Computed properties of In2Ga2P3Sb (Pm)

In2Ga2P3Sb was modelled from In2Ga2As3Sb (Pm; itself made from InAs by substitution) by replacing As by P.

Structure relaxed by PBEsol in the program VASP. Relaxed separately: the machine-learned potential SevenNet-0.

Computing times, on virtual CPUs of a shared server
Method | k-points | One run
PBEsol (VASP) | 7×9×5 | 2.9 min on 4 CPUs
SevenNet-0 | n/a | under 1 s on 1 CPU
One run is the wall time to compute the 8-atom cell from scratch, at fixed geometry with those k-points, plus any analysis of its bands, orbitals and charges, which differs between methods.

The density of states is a broadened average over interpolated bands, and can be 20% or more from the value at the Fermi level itself. The formation energy's elemental references include orthorhombic P.

Formation energy (eV/atom): PBEsol gives −0.196, SevenNet-0 gives −0.224
Volume per atom (Å³): PBEsol gives 24.50, SevenNet-0 gives 25.34
Bulk modulus (GPa): SevenNet-0 gives 51
Density of states at E_F (states/eV per atom): PBEsol gives 0.02

It has no band gap in PBEsol. The tight-binding model GFN1-xTB has no result, as it failed a test of convergence.

At 0 K, SevenNet-0 finds no imaginary vibration in a supercell of 32 atoms.

{"space_group": "Pm (No. 6)", "abc_angstrom": [5.788, 4.087, 8.285], "angles": [90, 90.17, 90], "sites": [["Ga", "1a", 0.74, 0, 0.7782], ["Ga", "1b", 0.2416, 0.5, 0.992], ["P", "1a", 0.0179, 0, 0.9867], ["P", "1b", 0.5153, 0.5, 0.776], ["P", "1b", 0.4788, 0.5, 0.2269], ["In", "1b", 0.2915, 0.5, 0.5074], ["In", "1a", 0.7382, 0, 0.2216], ["Sb", "1a", 0.9767, 0, 0.5111]]}